Trigonal MnAuF6 from first principles

MnAuF6 was built from RuAuF6 (R-3) by replacing Ru by Mn.

Method
Structure relaxed by PBEsol in the program VASP. Also run on that structure: r2SCAN (GPAW) and TM (VASP). Relaxed separately: the machine-learned potential MACE-MPA-0.

Computing times, on virtual CPUs of a shared Intel Xeon server
Method | k-points | One run
PBEsol (VASP) | 9×9×9 | not given
r2SCAN (GPAW) | 9×9×9 | 6 min on 8 CPUs
TM (VASP) | 9×9×9 | not given
HSE06 (VASP) | 5×5×5 | not given
MACE-MPA-0 | n/a | under 1 s on 1 CPU
One run is the wall time to compute the 8-atom cell from scratch, at fixed geometry with those k-points, plus any analysis of its bands, orbitals and charges, which differs between methods.

A machine-learned potential finds that this structure, once disturbed, distorts and gains at least 72 meV per atom. PBEsol often misses the gap of magnetic compounds like this one. The formation energy's elemental references include antiferromagnetic fcc Mn. TM is Tao and Mo's meta-GGA, which comes from an expansion of the density matrix. The density of states is a broadened average over interpolated bands, and can be 20% or more from the value at the Fermi level itself. The spins were started parallel, and another order may lie lower.

Structure
The crystal is trigonal (R-3). Its primitive cell in POSCAR format:
MnAuF6
1.0
2.5274 1.4592 4.6955
-2.5274 1.4592 4.6955
0 -2.9183 4.6955
F Mn Au
6 1 1
Direct
0.8703 0.2808 0.5738
0.1297 0.7192 0.4262
0.2808 0.5738 0.8703
0.7192 0.4262 0.1297
0.5738 0.8703 0.2808
0.4262 0.1297 0.7192
0.5 0.5 0.5
0 0 0

Properties
Formation energy (eV/atom): PBEsol gives −1.695
Spin moment per atom (μB): PBEsol gives 0.25, r2SCAN gives 0.50, TM gives 0.25
Volume per atom (Å³): PBEsol gives 12.99, MACE-MPA-0 gives 16.08
Density of states at E_F (states/eV per atom): PBEsol gives 0.59, r2SCAN gives 0.41, TM gives 0.51

It has no band gap in PBEsol, and the states at the Fermi level are mainly Au d and F p. Local-orbital LDA in the program SIESTA disagrees on the volume per atom, giving 11.29 Å³.

Stability
At 0 K, MACE-MPA-0 finds it unstable, with imaginary vibration at the zone centre (down to 258i cm⁻¹).